Relaxed structures: Ta5WRu4

Films of Ta5WRu4 were cut with (110) or (101) faces. Each has the bulk's composition, and bare surfaces. Indices refer to the conventional cell of the ordered crystal (P4/mmm). On the cubic axes of the simpler crystal in which Ru and W aren't told apart, (110) is of the type {110} and (101) is of the type {510}. The in-plane lattice was held at the bulk's, and all atoms relaxed.

The (110) surface of Ta5WRu4 (P4/mmm), 9.0 Å film, relaxed in r2SCAN:
40
Lattice="15.6044 0 0 0 4.5201 0 0 0 19.7529" pbc="T T F"
W 7.802 0 6.52
Ta 0 2.26 6.472
Ta 3.097 2.26 6.479
Ta 6.234 2.26 6.517
Ta 9.371 2.26 6.517
Ta 12.507 2.26 6.479
Ru 1.536 0 6.699
Ru 4.592 0 6.683
Ru 11.013 0 6.683
Ru 14.069 0 6.699
Ta 0 0 8.714
Ta 3.114 0 8.714
Ta 6.233 0 8.708
Ta 9.371 0 8.708
Ta 12.49 0 8.714
W 7.802 2.26 8.735
Ru 1.529 2.26 8.757
Ru 4.582 2.26 8.768
Ru 11.023 2.26 8.768
Ru 14.076 2.26 8.757
Ru 1.529 0 10.996
Ru 4.582 0 10.985
W 7.802 0 11.018
Ru 11.023 0 10.985
Ru 14.076 0 10.996
Ta 0 2.26 11.039
Ta 3.114 2.26 11.038
Ta 6.233 2.26 11.045
Ta 9.371 2.26 11.045
Ta 12.49 2.26 11.038
Ru 1.536 2.26 13.054
Ru 4.592 2.26 13.07
Ru 11.013 2.26 13.07
Ru 14.069 2.26 13.054
Ta 6.234 0 13.235
Ta 9.371 0 13.235
W 7.802 2.26 13.233
Ta 0 0 13.281
Ta 3.097 0 13.274
Ta 12.507 0 13.274

The (110) surface of Ta5WRu4 (P4/mmm), 9.0 Å film, relaxed in PBEsol:
40
Lattice="15.4919 0 0 0 4.5018 0 0 0 19.7529" pbc="T T F"
W 7.746 0 6.535
Ta 0 2.251 6.499
Ta 3.069 2.251 6.503
Ta 6.185 2.251 6.541
Ta 9.307 2.251 6.541
Ta 12.423 2.251 6.503
Ru 1.527 0 6.701
Ru 4.566 0 6.686
Ru 10.926 0 6.686
Ru 13.964 0 6.701
Ta 0 0 8.724
Ta 3.09 0 8.724
Ta 6.186 0 8.718
Ta 9.306 0 8.718
Ta 12.402 0 8.724
W 7.746 2.251 8.742
Ru 1.521 2.251 8.76
Ru 4.554 2.251 8.77
Ru 10.938 2.251 8.77
Ru 13.971 2.251 8.76
Ru 1.521 0 10.993
Ru 4.554 0 10.982
W 7.746 0 11.011
Ru 10.938 0 10.982
Ru 13.971 0 10.993
Ta 0 2.251 11.029
Ta 3.09 2.251 11.029
Ta 6.186 2.251 11.035
Ta 9.306 2.251 11.035
Ta 12.402 2.251 11.029
Ru 1.527 2.251 13.052
Ru 4.566 2.251 13.067
Ru 10.926 2.251 13.067
Ru 13.964 2.251 13.052
Ta 3.069 0 13.25
Ta 6.185 0 13.212
Ta 9.307 0 13.212
Ta 12.423 0 13.25
W 7.746 2.251 13.218
Ta 0 0 13.254

The (101) surface of Ta5WRu4 (P4/mmm), 9.4 Å film, relaxed in r2SCAN:
30
Lattice="15.9284 0 0 0 3.1962 0 0 0 21.7407" pbc="T T F"
Ru 0.808 1.598 6.727
Ta 9.435 0 6.807
Ta 12.17 0 7.18
Ru 4.121 1.598 7.251
Ta 14.963 0 7.643
W 7.494 1.598 7.771
Ta 2.335 0 8.076
Ru 10.469 1.598 8.656
Ta 5.533 0 8.804
Ru 13.345 1.598 9.162
Ru 0.453 1.598 9.528
Ta 8.542 0 9.775
Ru 3.531 1.598 10.065
Ta 11.585 0 10.5
Ta 14.638 0 10.87
W 6.674 1.598 10.87
Ta 1.762 0 11.241
Ru 9.816 1.598 11.676
Ta 4.805 0 11.966
Ru 12.895 1.598 12.213
Ru 0.002 1.598 12.578
Ta 7.815 0 12.937
Ru 2.878 1.598 13.085
Ta 11.012 0 13.665
W 5.853 1.598 13.97
Ta 14.312 0 14.098
Ru 9.226 1.598 14.49
Ta 1.177 0 14.561
Ta 3.912 0 14.934
Ru 12.54 1.598 15.014

The (101) surface of Ta5WRu4 (P4/mmm), 9.4 Å film, relaxed in PBEsol:
30
Lattice="15.8155 0 0 0 3.1833 0 0 0 21.7407" pbc="T T F"
Ta 9.339 0 6.825
Ru 0.82 1.592 6.759
Ta 12.076 0 7.223
Ru 4.108 1.592 7.278
Ta 14.875 0 7.675
W 7.42 1.592 7.78
Ta 2.328 0 8.108
Ru 10.393 1.592 8.652
Ta 5.49 0 8.838
Ru 13.25 1.592 9.155
Ru 0.453 1.592 9.534
Ta 8.488 0 9.773
Ru 3.512 1.592 10.075
Ta 11.505 0 10.494
Ta 14.534 0 10.87
W 6.626 1.592 10.87
Ta 1.748 0 11.247
Ru 9.741 1.592 11.666
Ta 4.764 0 11.968
Ru 12.8 1.592 12.207
Ru 0.003 1.592 12.586
Ta 7.763 0 12.903
Ru 2.86 1.592 13.089
Ta 10.925 0 13.633
W 5.832 1.592 13.961
Ta 14.193 0 14.066
Ta 1.176 0 14.517
Ru 9.144 1.592 14.463
Ta 3.914 0 14.916
Ru 12.433 1.592 14.982
